Relaxed structures: WMo3S7Se

The amount of Re in WMo3S7Se was varied, by putting it in place of one Mo atom (site 3 of 3) in cells of 36 and 24 atoms. In each cell the atoms and the lattice relaxed.

Re substituting for Mo (site 3 of 3) in WMo3S7Se (P3m1), 11.1% Re, spin-polarized, relaxed in PBE+D3(BJ) (GPAW):
{"group": "P31m", "cell": {"a": 5.48, "c": 24.238}, "sites": [["Mo", "1a", 0, 0, 0.8772], ["Mo", "2b", "1/3", "2/3", 0.3742], ["Mo", "2b", "1/3", "2/3", 0.8772], ["Mo", "3c", 0, 0.3334, 0.6199], ["Re", "1a", 0, 0, 0.3742], ["S", "1a", 0, 0, 0.0613], ["S", "1a", 0, 0, 0.191], ["S", "1a", 0, 0, 0.5561], ["S", "2b", "1/3", "2/3", 0.0613], ["S", "2b", "1/3", "2/3", 0.1911], ["S", "2b", "1/3", "2/3", 0.556], ["S", "3c", 0, 0.3301, 0.4383], ["S", "3c", 0, 0.3301, 0.3102], ["S", "3c", 0, 0.3333, 0.8128], ["S", "3c", 0, 0.3333, 0.9416], ["Se", "1a", 0, 0, 0.6913], ["Se", "2b", "1/3", "2/3", 0.6913], ["W", "3c", 0, 0.3334, 0.1262]]}

Re substituting for Mo (site 3 of 3) in WMo3S7Se (P3m1), 16.7% Re, spin-polarized, relaxed in PBE+D3(BJ) (GPAW):
24
Lattice="3.1676 0 0 -1.5838 2.7432 0 0 0 48.4327" pbc="T T T"
S 1.584 0.914 1.447
Mo 0 0 3.007
S 1.584 0.914 4.567
Se 0 0 7.517
Mo 1.584 0.914 9.245
S 0 0 10.793
S 1.584 0.914 13.613
Re 0 0 15.151
S 1.584 0.914 16.686
S 0 0 19.546
W 1.584 0.914 21.118
S 0 0 22.689
S 1.584 0.914 25.591
Mo 0 0 27.151
S 1.584 0.914 28.711
Se 0 0 31.664
Mo 1.584 0.914 33.389
S 0 0 34.935
S 1.584 0.914 37.821
Mo 0 0 39.382
S 1.584 0.914 40.94
S 0 0 43.838
W 1.584 0.914 45.409
S 0 0 46.98
